Relaxed structures: Al2CO

In Al2CO, every Al atom was replaced by Sc, Ga or In. Each began in the structure of Al2CO, and the atoms and the lattice relaxed within its symmetry.

Al2CO (P-6m2), relaxed in LDA (ABINIT):
{"group": "P-6m2", "cell": {"a": 3.417, "c": 4.025}, "sites": [["Al", "1a", 0, 0, 0], ["Al", "1f", "2/3", "1/3", 0.5], ["C", "1b", 0, 0, 0.5], ["O", "1e", "2/3", "1/3", 0]]}

Sc2CO (P-6m2), relaxed in LDA (ABINIT):
{"group": "P-6m2", "cell": {"a": 3.727, "c": 4.424}, "sites": [["C", "1b", 0, 0, 0.5], ["O", "1e", "2/3", "1/3", 0], ["Sc", "1a", 0, 0, 0], ["Sc", "1f", "2/3", "1/3", 0.5]]}

Ga2CO (P-6m2), held on the lattice of Al2CO, relaxed in LDA (ABINIT):
{"group": "P-6m2", "cell": {"a": 3.417, "c": 4.024}, "sites": [["C", "1b", 0, 0, 0.5], ["Ga", "1a", 0, 0, 0], ["Ga", "1f", "2/3", "1/3", 0.5], ["O", "1e", "2/3", "1/3", 0]]}
